Monoclinic Zr3PtS6Se2 from first principles

Zr3PtS6Se2 was derived from Sn3PtS6Se2 (C2/m; itself made from SnS2 by substitution) by replacing Sn by Zr.

The geometry is from r2SCAN+rVV10 (VASP, 450 eV cutoff) under symmetry constraints. Single-point runs followed with the hybrid HSE06 (VASP). Values from rev-vdW-DF2 (VASP) follow a separate relaxation.

Computing times, on virtual CPUs of a shared Intel Xeon server
Method | k-points | One run
r2SCAN+rVV10 (VASP) | 8×5×8 | 3.2 min on 16 CPUs
rev-vdW-DF2 (VASP) | 8×5×8 | 2.5 min on 8 CPUs
HSE06 (VASP) | 5×3×5 | 41 min on 16 CPUs
One run is the wall time to compute the 12-atom cell from scratch, at fixed geometry with those k-points, plus any analysis of its bands, orbitals and charges, which differs between methods.

A machine-learned potential finds that this structure, once disturbed, distorts and gains at least 6 meV per atom. Spin-orbit coupling is left out of the properties listed below, though the crystal holds Pt. The formation energy's elemental references include the S8 molecule.

Property | r2SCAN+rVV10 | HSE06 | rev-vdW-DF2
Band gap (eV) | 0.80 | 1.20 | 0.41
Formation energy (eV/atom) | −1.388 | n/a | −1.258
Volume per atom (Å³) | 22.34 | n/a | 21.89
Harmonic-mean hole mass (m_e) | 0.42 | n/a | n/a

In r2SCAN+rVV10 the gap is indirect; the valence edge is mainly Se p and S p; the conduction edge is mainly Zr d.

The crystal is monoclinic (C2/m). Its primitive cell in extended XYZ format, in Å:
12
Lattice="0 3.6733 0 -1.5882 0 6.0584 10.5124 -1.8366 5.8421" pbc="T T T"
S 7.867 0 10.709
S 5.997 0 5.785
S 8.645 1.837 7.415
S 1.057 1.837 1.192
S 0.279 0 4.485
S 2.928 1.837 6.115
Se 5.392 1.837 8.901
Se 3.532 0 3
Zr 4.85 1.837 4.466
Zr 4.074 0 7.434
Zr -0.794 1.837 3.029
Pt 0 0 0

Pt has 6 S at 2.43 to 2.44 Å.